Zr3NbMg2C2 (P-6m2)

Zr3NbMg2C2 was built from Zr3VIn2C2 (P3m1) by replacing V by Nb, then replacing In by Mg, then rearranging the Nb and Zr atoms into a pattern of space group P-6m2.

The geometry is from r2SCAN (our DFT code, 500 eV cutoff) under symmetry constraints. Single-point runs followed with the hybrid HSE06 (our DFT code). Values from PBEsol (our DFT code) and the machine-learned potential MACE-MPA-0 follow a separate relaxation.

Computing times, on virtual CPUs of a shared AMD EPYC server
Method | k-points | One run
r2SCAN (our DFT code) | 12×12×1 | 2.4 min on 1 CPU
r2SCAN (VASP) | 12×12×1 | not given
PBEsol (our DFT code) | 12×12×1 | 57 s on 1 CPU
OFR2 (VASP) | 12×12×1 | not given
r2SCAN+SOC (our DFT code) | 12×12×1 | 2.2 min on 2 CPUs
HSE06 (our DFT code) | 11×11×1 | 3.1 min on 8 CPUs
HSE03 (our DFT code) | 11×11×1 | 2.6 min on 8 CPUs
MACE-MPA-0 | n/a | under 1 s on 1 CPU
PBEsol+DMFT (w2dynamics) | 12×12×1 | not given
One run is the wall time to compute the 16-atom cell from scratch, at fixed geometry with those k-points, plus any analysis of its bands, orbitals and charges, which differs between methods. DMFT's k-points and times are for primitive cells, which can have fewer atoms, and one run covers its bands and all the iterations of its loop.

The formation energy's elemental references include diamond-cubic C. HSE06 tends to make a metal's bands too wide and its moments too large, so a GGA is often nearer to measurement. The density of states is a broadened average over interpolated bands, and can be 20% or more from the value at the Fermi level itself.

The crystal is hexagonal (P-6m2). Its primitive cell in extended XYZ format, in Å:
16
Lattice="3.2885 0 0 -1.6442 2.8479 0 0 0 31.2206" pbc="T T T"
C 1.644 0.949 6.366
C 1.644 0.949 22.373
C 1.644 0.949 14.366
C 1.644 0.949 30.373
Zr 0 1.899 13.109
Zr 0 1.899 29.088
Zr 0 0 15.624
Zr 0 0 21.115
Zr 0 1.899 7.652
Zr 0 1.899 23.63
Nb 0 0 0.27
Nb 0 0 5.248
Mg 0 0 10.381
Mg 0 0 26.358
Mg 0 1.899 2.759
Mg 0 1.899 18.37

At 0 K, PBEsol finds a vibration that is very soft or unstable.

Property | Method and value
Formation energy (eV/atom) | r2SCAN gives −0.507, PBEsol gives −0.455, MACE-MPA-0 gives −0.442
Volume per atom (Å³) | r2SCAN gives 18.27, PBEsol gives 17.80, MACE-MPA-0 gives 18.19
Density of states within 0.4 eV of E_F (states/eV per atom) | r2SCAN gives 0.62, HSE06 gives 0.49, PBEsol gives 0.69

It has no band gap in r2SCAN. It has none in HSE06 or HSE03 either. Dynamical mean-field theory (PBEsol+DMFT in w2dynamics; U = 3 eV and J = 0.48 eV on Nb d) describes the paramagnet at 600 K. Such results depend on U and J. The paramagnet is a Fermi liquid. It has a mass enhancement of 1.0 and no large unscreened d moment.